Relaxed structures: PbZrO3

In PbZrO3, every Zr atom was replaced by Ru, Sn or Hf. Each began in the structure of PbZrO3, and the atoms and the lattice relaxed within its symmetry.

PbRuO3 (R3m), held on the lattice of PbZrO3, spin-polarized, relaxed in PBE (VASP):
{"group": "R3m", "cell": {"a": 5.935, "c": 7.407}, "sites": [["O", "9b", 0.0031, 0.5016, 0.9673], ["Pb", "3a", 0, 0, 0.0621], ["Ru", "3a", 0, 0, 0.5071]]}
